Crystal record: Ca6N2SbAs (Fm-3m)

This crystal was modelled from Ca3NSb (Pm-3m) by replacing 50% of the Sb by As in an ordered pattern.

PBE: plane-wave DFT (VASP), gave the structure
HSE06@PBE: hybrid DFT (GPAW), at the PBE geometry
PET-OMat-S+D3(BJ): machine-learned potential, relaxed for itself

Computing times, on virtual CPUs of a shared server
Method | k-points | One run
PBE (VASP) | 5×5×5 | not given
r2SCAN (VASP) | 5×5×5 | not given
HSE06@PBE (GPAW) | 3×3×3 | 3.5 min on 4 CPUs
PET-OMat-S+D3(BJ) | n/a | under 1 s on 1 CPU
One run is the wall time to compute the 10-atom cell from scratch, at fixed geometry with those k-points, plus any analysis of its bands, orbitals and charges, which differs between methods.

Property | Method and value
Band gap (eV) | PBE gives 0.56, HSE06@PBE gives 1.57
Formation energy (eV/atom) | PBE gives −1.091, PET-OMat-S+D3(BJ) gives −1.214
Volume per atom (Å³) | PBE gives 22.45, PET-OMat-S+D3(BJ) gives 21.52
Bulk modulus (GPa) | PBE gives 59, PET-OMat-S+D3(BJ) gives 64
Harmonic-mean electron mass (m_e) | PBE gives 0.214
Harmonic-mean hole mass (m_e) | PBE gives 0.19

In PBE the gap is direct in this ordered cell; the valence edge is mainly N p and As p; the conduction edge is mainly Ca d.

The measured band gap is 1.5 eV (Chau et al., 2026; on samples of about this composition whose sites are disordered), while HSE06@PBE gives 1.57 eV.

At 0 K, PBE finds no imaginary vibration at the zone centre. Its PBE energy of mixing from Ca3NSb and Ca3NAs in the Pm-3m structure is +5 meV/atom.

The crystal is cubic (Fm-3m). Its primitive cell in fractional coordinates:
a, b, c = 6.822, 6.822, 6.822 Å; α, β, γ = 90°, 60°, 60°
N 0.5 0.25 0.75
N 0.5 0.75 0.25
Ca 0 0.5 0
Ca 0 0 0.5
Ca 0.5 0 0
Ca 0.5 0.5 0.5
Ca 0.5 0 0.5
Ca 0.5 0.5 0
As 0 0 0
Sb 0 0.5 0.5

Ca has 2 As at 3.41, 2 N at 2.41 and 2 Sb at 3.41 Å.